Relaxed structures: LiY3Pd2Cd2

In LiY3Pd2Cd2, every Cd atom was replaced by Zn or Ag. Each began in the structure of LiY3Pd2Cd2, and the atoms and the lattice relaxed within its symmetry.

LiY3Pd2Ag2 (R-3m), unstable to distortion according to a learned potential, relaxed in PBE (VASP):
{"group": "R-3m", "cell": {"a": 4.496, "c": 32.098}, "sites": [["Ag", "6c", 0, 0, 0.1935], ["Li", "3b", 0, 0, 0.5], ["Pd", "6c", 0, 0, 0.1039], ["Y", "3a", 0, 0, 0], ["Y", "6c", 0, 0, 0.4051]]}

LiY3Pd2Zn2 (R-3m), held on the lattice of LiY3Pd2Cd2, relaxed in PBE (VASP):
{"group": "R-3m", "cell": {"a": 4.685, "c": 30.38}, "sites": [["Li", "3b", 0, 0, 0.5], ["Pd", "6c", 0, 0, 0.112], ["Y", "3a", 0, 0, 0], ["Y", "6c", 0, 0, 0.4062], ["Zn", "6c", 0, 0, 0.2012]]}
